Relaxed structures: Si3CGe2

In Si3CGe2, one C atom in 6 (site 2 of 2) was replaced by B, N or As. All runs used one cell of 36 atoms, in which the atoms and the lattice relaxed.

Si3CGe2 (Cm), relaxed in r2SCAN:
{"group": "Cm", "cell": {"a": 13.634, "b": 3.602, "c": 8.609, "beta": 105.9}, "sites": [["C", "2a", 0.0571, 0.5, 0.0908], ["C", "2a", 0.1106, 0.5, 0.7365], ["Ge", "2a", 0.2087, 0, 0.4472], ["Ge", "2a", 0.274, 0, 0.0547], ["Ge", "2a", 0.3931, 0.5, 0.7757], ["Ge", "2a", 0.4575, 0.5, 0.3845], ["Si", "2a", 0.0372, 0, 0.6676], ["Si", "2a", 0.068, 0, 0.2124], ["Si", "2a", 0.16, 0.5, 0.9691], ["Si", "2a", 0.2161, 0.5, 0.6245], ["Si", "2a", 0.347, 0, 0.3356], ["Si", "2a", 0.4208, 0, 0.9514]]}

Si3CGe2 (Cm), relaxed in PBEsol:
{"group": "Cm", "cell": {"a": 13.617, "b": 3.587, "c": 8.579, "beta": 105.93}, "sites": [["C", "2a", 0.0571, 0.5, 0.09], ["C", "2a", 0.1099, 0.5, 0.7375], ["Ge", "2a", 0.2066, 0, 0.4464], ["Ge", "2a", 0.275, 0, 0.0573], ["Ge", "2a", 0.3926, 0.5, 0.7722], ["Ge", "2a", 0.4596, 0.5, 0.3842], ["Si", "2a", 0.039, 0, 0.6686], ["Si", "2a", 0.0678, 0, 0.2074], ["Si", "2a", 0.1593, 0.5, 0.9692], ["Si", "2a", 0.2148, 0.5, 0.6259], ["Si", "2a", 0.3476, 0, 0.3398], ["Si", "2a", 0.4207, 0, 0.9515]]}

B substituting for C (site 2 of 2) in Si3CGe2 (Cm), 1 in 6, relaxed in r2SCAN:
36
Lattice="-2.3908 0 8.3597 -6.8555 -5.3525 -0.0258 6.8555 -5.3525 0.0258" pbc="T T T"
Ge 3.669 -7.127 0.473
Ge -3.223 -5.352 0.461
Ge 3.669 -3.578 0.473
C 0.568 -8.957 0.767
B 0.583 -5.352 0.785
C 0.568 -1.748 0.767
Si 0.42 -7.193 1.8
Si -6.429 -5.352 1.763
Si 0.42 -3.512 1.8
Si -2.931 -8.925 2.791
Si -2.889 -5.352 2.798
Si -2.931 -1.78 2.791
Ge -1.493 -7.165 3.22
Ge 5.355 -5.352 3.244
Ge -1.493 -3.54 3.22
Ge 1.774 -7.17 3.736
Ge -5.053 -5.352 3.725
Ge 1.774 -3.535 3.736
Si -5.381 -7.14 5.232
Si 1.478 -5.352 5.187
Si -5.381 -3.565 5.232
Si -1.103 -7.133 5.571
Si -7.957 -5.352 5.554
Si -1.103 -3.572 5.571
C -0.21 -5.352 6.117
C -0.243 -8.924 6.182
C -0.243 -1.781 6.182
Ge -3.332 -7.126 6.468
Ge 3.518 -5.352 6.488
Ge -3.332 -3.579 6.468
Si -3.347 -8.914 7.962
Si -3.398 -5.352 7.96
Si -0.101 -5.352 8.044
Si -3.347 -1.791 7.962
Si -0.138 -8.92 8.113
Si -0.138 -1.785 8.113

B substituting for C (site 2 of 2) in Si3CGe2 (Cm), 1 in 6, relaxed in PBEsol:
36
Lattice="-2.3904 0 8.3443 -6.8471 -5.3262 -0.0236 6.8471 -5.3262 0.0236" pbc="T T T"
Ge 3.667 -7.088 0.484
Ge -3.215 -5.326 0.479
Ge 3.667 -3.564 0.484
C 0.57 -8.916 0.759
B 0.588 -5.326 0.78
C 0.57 -1.736 0.759
Si -6.414 -5.326 1.737
Si 0.424 -7.164 1.764
Si 0.424 -3.489 1.764
Si -2.936 -8.885 2.809
Si -2.888 -5.326 2.82
Si -2.936 -1.768 2.809
Ge -1.471 -7.134 3.211
Ge 5.37 -5.326 3.237
Ge -1.471 -3.518 3.211
Ge 1.747 -7.142 3.723
Ge -5.068 -5.326 3.72
Ge 1.747 -3.511 3.723
Si -5.392 -7.105 5.241
Si 1.459 -5.326 5.18
Si -5.392 -3.548 5.241
Si -1.083 -7.1 5.563
Si -7.931 -5.326 5.552
Si -1.083 -3.552 5.563
C -0.22 -5.326 6.107
C -0.255 -8.881 6.179
C -0.255 -1.772 6.179
Ge -3.325 -7.089 6.436
Ge -3.325 -3.563 6.436
Ge 3.512 -5.326 6.451
Si -3.346 -8.871 7.946
Si -3.395 -5.326 7.949
Si -3.346 -1.782 7.946
Si -0.107 -5.326 8.025
Si -0.143 -8.876 8.101
Si -0.143 -1.777 8.101

N substituting for C (site 2 of 2) in Si3CGe2 (Cm), 1 in 6, relaxed in r2SCAN:
36
Lattice="-2.4069 -0.0542 8.2634 -6.8319 -5.5265 0.0307 6.7118 -5.3781 0.0069" pbc="T T T"
Si -0.714 -5.789 0.134
Ge 3.368 -7.156 0.479
Ge -3.12 -5.481 0.527
N 0.671 -4.699 0.517
Ge 3.622 -3.516 0.487
C 0.522 -1.691 0.731
C 0.425 -9.294 0.756
Si 0.122 -7.592 1.698
Si 0.408 -3.383 1.68
Si -6.447 -5.563 1.777
Si -2.976 -1.869 2.785
Si -3.021 -9.171 2.857
Si -2.919 -5.526 2.863
Ge -1.541 -3.663 3.13
Ge 5.183 -5.465 3.181
Ge -1.622 -7.406 3.3
Ge 1.544 -7.308 3.637
Ge -5.093 -5.509 3.737
Ge 1.665 -3.583 3.707
Si 1.275 -5.459 5.077
Si -5.416 -7.304 5.238
Si -5.407 -3.711 5.218
Si -7.956 -5.575 5.541
Si -1.214 -3.652 5.516
Si -1.193 -7.323 5.604
C -0.351 -5.432 6.096
C -0.297 -1.815 6.107
C -0.396 -9.159 6.151
Ge 3.327 -5.531 6.309
Ge -3.364 -7.273 6.523
Ge -3.41 -3.867 6.551
Si -3.463 -9.244 7.817
Si -3.461 -1.904 7.858
Si -6.993 -7.306 8.045
Si -0.203 -5.26 8.001
Si -0.255 -9.147 8.065

N substituting for C (site 2 of 2) in Si3CGe2 (Cm), 1 in 6, relaxed in PBEsol:
36
Lattice="-2.4011 -0.0516 8.2384 -6.8147 -5.5057 0.0293 6.7026 -5.3675 0.0074" pbc="T T T"
Si -0.703 -5.788 0.147
Ge 3.365 -7.135 0.491
Ge -3.101 -5.46 0.527
N 0.67 -4.676 0.507
Ge 3.628 -3.497 0.503
C 0.436 -9.274 0.733
C 0.521 -1.678 0.716
Si 0.149 -7.576 1.653
Si -6.426 -5.538 1.747
Si 0.412 -3.356 1.662
Si -2.973 -1.871 2.803
Si -3.007 -9.146 2.876
Si -2.91 -5.519 2.873
Ge -1.52 -3.659 3.121
Ge 5.195 -5.459 3.17
Ge -1.58 -7.387 3.286
Ge 1.524 -7.287 3.624
Ge -5.098 -5.475 3.725
Ge 1.646 -3.558 3.7
Si 1.257 -5.437 5.061
Si -5.42 -7.265 5.234
Si -5.404 -3.685 5.221
Si -7.916 -5.552 5.528
Si -1.196 -3.637 5.51
Si -1.157 -7.295 5.595
C -0.401 -9.137 6.134
C -0.356 -5.418 6.082
C -0.311 -1.816 6.093
Ge 3.324 -5.534 6.257
Ge -3.35 -7.232 6.477
Ge -3.4 -3.89 6.542
Si -3.448 -9.218 7.771
Si -3.458 -1.903 7.833
Si -0.251 -9.12 8.036
Si -6.982 -7.277 8.021
Si -0.195 -5.24 7.977

As substituting for C (site 2 of 2) in Si3CGe2 (Cm), 1 in 6, relaxed in r2SCAN:
36
Lattice="-2.4129 0 8.3175 -6.8557 -5.5627 -0.0076 6.8557 -5.5627 0.0076" pbc="T T T"
Ge 3.637 -7.459 0.432
Ge 3.637 -3.666 0.432
Ge -3.32 -5.563 0.466
C 0.545 -9.403 0.762
C 0.545 -1.723 0.762
As 0.59 -5.563 0.897
Si -6.443 -5.563 1.768
Si 0.379 -7.817 1.898
Si 0.379 -3.309 1.898
Si -2.933 -9.302 2.78
Si -2.845 -5.563 2.785
Si -2.933 -1.823 2.78
Ge -1.564 -7.479 3.23
Ge 5.326 -5.563 3.221
Ge -1.564 -3.647 3.23
Ge -5.037 -5.563 3.74
Ge 1.79 -7.492 3.752
Ge 1.79 -3.633 3.752
Si 1.453 -5.563 5.06
Si -5.382 -7.403 5.221
Si -5.382 -3.722 5.221
Si -1.069 -7.433 5.569
Si -7.949 -5.563 5.569
Si -1.069 -3.692 5.569
C -0.213 -5.563 6.016
C -0.258 -9.291 6.137
C -0.258 -1.835 6.137
Ge 3.498 -5.563 6.43
Ge -3.305 -7.448 6.457
Ge -3.305 -3.677 6.457
Si -3.613 -5.563 7.745
Si -3.382 -9.288 7.886
Si 0.141 -5.563 7.877
Si -3.382 -1.838 7.886
Si -0.158 -9.289 8.067
Si -0.158 -1.836 8.067

As substituting for C (site 2 of 2) in Si3CGe2 (Cm), 1 in 6, relaxed in PBEsol:
36
Lattice="-2.4092 0 8.2877 -6.835 -5.5533 -0.0045 6.835 -5.5533 0.0045" pbc="T T T"
Ge 3.623 -7.451 0.44
Ge 3.623 -3.655 0.44
Ge -3.308 -5.553 0.484
C 0.544 -9.405 0.744
C 0.544 -1.702 0.744
As 0.599 -5.553 0.912
Si -6.415 -5.553 1.74
Si 0.38 -7.823 1.861
Si 0.38 -3.283 1.861
Si -2.93 -9.292 2.793
Si -2.832 -5.553 2.803
Si -2.93 -1.815 2.793
Ge -1.543 -7.471 3.217
Ge 5.331 -5.553 3.207
Ge -1.543 -3.636 3.217
Ge 1.761 -7.49 3.737
Ge -5.037 -5.553 3.729
Ge 1.761 -3.616 3.737
Si 1.425 -5.553 5.03
Si -5.381 -7.385 5.221
Si -5.381 -3.722 5.221
Si -1.04 -7.423 5.553
Si -7.909 -5.553 5.56
Si -1.04 -3.684 5.553
C -0.23 -5.553 5.99
C -0.272 -9.28 6.12
C -0.272 -1.827 6.12
Ge -3.286 -7.435 6.42
Ge 3.475 -5.553 6.375
Ge -3.286 -3.672 6.42
Si -3.601 -5.553 7.724
Si 0.137 -5.553 7.844
Si -3.381 -9.276 7.852
Si -3.381 -1.83 7.852
Si -0.17 -9.277 8.039
Si -0.17 -1.829 8.039
